Computed properties of Ni7Si (Fm-3m)

The starting structure is a calculated one from the Alexandria database (agm003299655).

Method
Quantum ESPRESSO relaxed the cell in PBEsol, with GBRV 1.5 ultrasoft PBEsol pseudopotentials, cutoffs of 45 Ry for the orbitals and 360 Ry for the density, and Gaussian smearing of 0.1 eV. That geometry also served for r2SCAN (VASP) and LDA (VASP). A copy was also relaxed with the machine-learned potential SevenNet-l3i5.

Computing times, on virtual CPUs of a shared AMD EPYC server
Method | k-points | One run
PBEsol (Quantum ESPRESSO) | 9×9×9 | 2.2 min on 8 CPUs
LDA (VASP) | 9×9×9 | not given
r2SCAN (VASP) | 9×9×9 | not given
SevenNet-l3i5 | n/a | under 1 s on 1 CPU
PBEsol+DMFT (w2dynamics) | 12×12×12 | not given
One run is the wall time to compute the 8-atom cell from scratch, at fixed geometry with those k-points, plus any analysis of its bands, orbitals and charges, which differs between methods. DMFT's k-points and times are for primitive cells, which can have fewer atoms, and one run covers its bands and all the iterations of its loop.

The density of states is a broadened average over interpolated bands, and can be 20% or more from the value at the Fermi level itself. The spins were started parallel, and another order may lie lower.

Properties
Property | Method and value
Formation energy (eV/atom) | PBEsol gives −0.236, SevenNet-l3i5 gives −0.201
Spin moment per atom (μB) | PBEsol gives 0.32, r2SCAN gives 0.45, LDA gives 0.27
Volume per atom (Å³) | PBEsol gives 10.37, SevenNet-l3i5 gives 10.75
Bulk modulus (GPa) | SevenNet-l3i5 gives 183
Density of states at E_F (states/eV per atom) | PBEsol gives 1.27, r2SCAN gives 0.91, LDA gives 1.41
Shear modulus (GPa) | SevenNet-l3i5 gives 76
Debye temperature from elasticity (K) | SevenNet-l3i5 gives 453

It has no band gap in PBEsol, and the states at the Fermi level are mainly Ni d. Dynamical mean-field theory (PBEsol+DMFT in w2dynamics; U = 8.5 eV and J = 0.93 eV on Ni d) describes the paramagnet at 600 K. Such results depend on U and J. The paramagnet is a Fermi liquid. It has a mass enhancement of 1.8 and no large unscreened d moment.

Stability
At 0 K, SevenNet-l3i5 finds no imaginary vibration in a supercell of 64 atoms.

Structure
The crystal is cubic (Fm-3m). Its primitive cell in extended XYZ format, in Å:
8
Lattice="3.9975 1.4133 2.4479 3.9975 -2.8266 0 3.9975 1.4133 -2.4479" pbc="T T T"
Si 5.996 0 0
Ni 0 0 0
Ni 1.999 0.707 1.224
Ni 3.997 1.413 0
Ni 3.997 -0.707 -1.224
Ni 1.999 -1.413 0
Ni 3.997 -0.707 1.224
Ni 1.999 0.707 -1.224